Relaxed structures: NiSi

A uniaxial stress strained NiSi along [001]. Positive strain is tensile. The atoms and the rest of the lattice relaxed, so that the only stress is the imposed one.

NiSi (P213), -1% uniaxial strain along [001], relaxed in PBE (VASP):
{"group": "P2_12_12_1", "cell": {"a": 4.473, "b": 4.536, "c": 4.539}, "sites": [["Ni", "4a", 0.1473, 0.3482, 0.3531], ["Si", "4a", 0.1528, 0.1558, 0.848]]}

NiSi (P213), +1% uniaxial strain along [001], relaxed in PBE (VASP):
{"group": "P2_12_12_1", "cell": {"a": 4.499, "b": 4.5, "c": 4.563}, "sites": [["Ni", "4a", 0.1459, 0.6505, 0.6494], ["Si", "4a", 0.1516, 0.8448, 0.1539]]}

NiSi (P213), +2% uniaxial strain along [001], relaxed in PBE (VASP):
{"group": "P2_12_12_1", "cell": {"a": 4.475, "b": 4.487, "c": 4.608}, "sites": [["Ni", "4a", 0.1434, 0.653, 0.6494], ["Si", "4a", 0.1498, 0.8428, 0.1536]]}

NiSi (P213), +2% uniaxial strain along [001], other dimensions held, relaxed in PBE (VASP):
{"group": "P2_12_12_1", "cell": {"a": 4.518, "b": 4.518, "c": 4.608}, "sites": [["Ni", "4a", 0.0994, 0.6056, 0.1006], ["Si", "4a", 0.0942, 0.099, 0.9043]]}
